Computed properties of YMnCuP2 (I-4m2)

YMnCuP2 was derived from YMnNiP2 (I-4m2) by replacing Ni by Cu.

Method
We optimised the atoms and lattice with plane-wave PBEsol in VASP, keeping the symmetry. We then ran r2SCAN (Quantum ESPRESSO) on the result. For comparison we relaxed it with the machine-learned potential MACE-MPA-0 and SCAN+rVV10 (VASP).

Computing times, on virtual CPUs of a shared Intel Xeon server
Method | k-points | One run
PBEsol (VASP) | 10×10×10 | not given
r2SCAN (Quantum ESPRESSO) | 10×10×10 | 12 min on 16 CPUs
SCAN+rVV10 (VASP) | 10×10×10 | not given
MACE-MPA-0 | n/a | under 1 s on 1 CPU
PBEsol+DMFT (w2dynamics) | 14×14×14 | not given
One run is the wall time to compute the 5-atom cell from scratch, at fixed geometry with those k-points, plus any analysis of its bands, orbitals and charges, which differs between methods. DMFT's k-points and times are for primitive cells, which can have fewer atoms, and one run covers its bands and all the iterations of its loop.

The formation energy's elemental references include antiferromagnetic fcc Mn and orthorhombic P. SCAN+rVV10 is the meta-GGA SCAN with nonlocal correlation for dispersion forces. The density of states is a broadened average over interpolated bands, and can be 20% or more from the value at the Fermi level itself. Bulk YMnCuP2 was computed with parallel spins. At its relaxed geometry under PBEsol, the lower of two antiparallel starts ends about 20 meV per magnetic atom lower, so the moment, gap and stability given are not the ground state's.

Structure
The crystal is tetragonal (I-4m2). Its primitive cell in fractional coordinates:
a, b, c = 3.804, 3.804, 5.638 Å; α, β, γ = 109.72°, 70.28°, 90°
P 0.378 0.622 0.244
P 0.622 0.378 0.756
Mn 0.25 0.25 0.5
Cu 0.75 0.75 0.5
Y 0 0 0

Stability
At 0 K, MACE-MPA-0 finds no imaginary vibration in a supercell of 40 atoms.

Properties
Formation energy (eV/atom): PBEsol gives −0.812, MACE-MPA-0 gives −0.749
Spin moment per atom (μB): PBEsol gives 0.34, r2SCAN gives 0.61, SCAN+rVV10 gives 0.68
Volume per atom (Å³): PBEsol gives 14.34, MACE-MPA-0 gives 14.80
Bulk modulus (GPa): MACE-MPA-0 gives 94
Density of states at E_F (states/eV per atom): PBEsol gives 0.57, r2SCAN gives 0.41, SCAN+rVV10 gives 0.49

It has no band gap in PBEsol. The hybrid HSE06 in the program VASP has no result, as it failed a test of convergence. Dynamical mean-field theory (PBEsol+DMFT in w2dynamics; U = 6 eV and J = 0.76 eV on Mn d; a static U of 2 eV on P p) describes the paramagnet at 600 K. Such results depend on U and J, and some true Mott insulators stay metals. The paramagnet is a bad metal, in which d electrons of Mn scatter too strongly to form quasiparticles, so it has no mass enhancement. It has unscreened d moments of up to 1.8 μB.